Crystal record: V2Nb2CN3 (Pmm2)

V2Nb2CN3 was modelled from Ta2Nb2CN3 (Pmm2; itself made from TaN by substitution) by replacing Ta by V.

How was it computed?
The geometry is from r2SCAN (our DFT code, 500 eV cutoff) under symmetry constraints. Values from PBEsol (our DFT code) follow a separate relaxation.

Computing times, on virtual CPUs of a shared AMD EPYC server
Method | k-points | One run
r2SCAN (our DFT code) | 14×14×4 | 2.3 min on 1 CPU
PBEsol (our DFT code) | 14×14×4 | 75 s on 1 CPU
MGGAC (VASP) | 14×14×4 | not given
SCAN (VASP) | 14×14×4 | not given
HSE06 (our DFT code) | 11×11×3 | 65 s on 4 CPUs
One run is the wall time to compute the 8-atom cell from scratch, at fixed geometry with those k-points, plus any analysis of its bands, orbitals and charges, which differs between methods.

The formation energy's elemental references include diamond-cubic C. The resistivity is only the part that phonons cause in a perfect, ordered crystal, by the Boltzmann equation with harmonic phonons and no thermal expansion. In tests, half of 74 compounds measured 1.1 to 2 times r2SCAN's value, or 1.2 to 2.1 times PBEsol's, in part from their defects. A quarter measured more, carbides often several times as much, and a few about a third less than was computed. The mean over directions is the inverse of the mean conductivity, and is near a polycrystal's value.

Where are the atoms?
The crystal is orthorhombic (Pmm2). Its primitive cell in POSCAR format:
V2Nb2CN3
1.0
2.7701 0 0
0 2.8831 0
0 0 9.8939
C N Nb V
1 3 2 2
Direct
0 0.5 0.5847
0 0.5 0.0824
0 0 0.3431
0 0 0.8231
0.5 0 0.992
0.5 0.5 0.2567
0.5 0 0.5088
0.5 0.5 0.7426

What does the calculation predict?
Method | Formation energy (eV/atom) | Volume per atom (Å³) | Resistivity from phonons at 300 K (mean over directions), in μΩ cm | Bulk modulus (GPa)
r2SCAN | −1.007 | 9.88 | 45.5 | n/a
PBEsol | −1.010 | 9.69 | 33.7 | 326

It has no band gap in r2SCAN, and the states at the Fermi level are mainly V d and Nb d. It has none in HSE06 either.

What is known of its stability?
At 0 K, r2SCAN finds no imaginary vibration in a supercell of 320 atoms.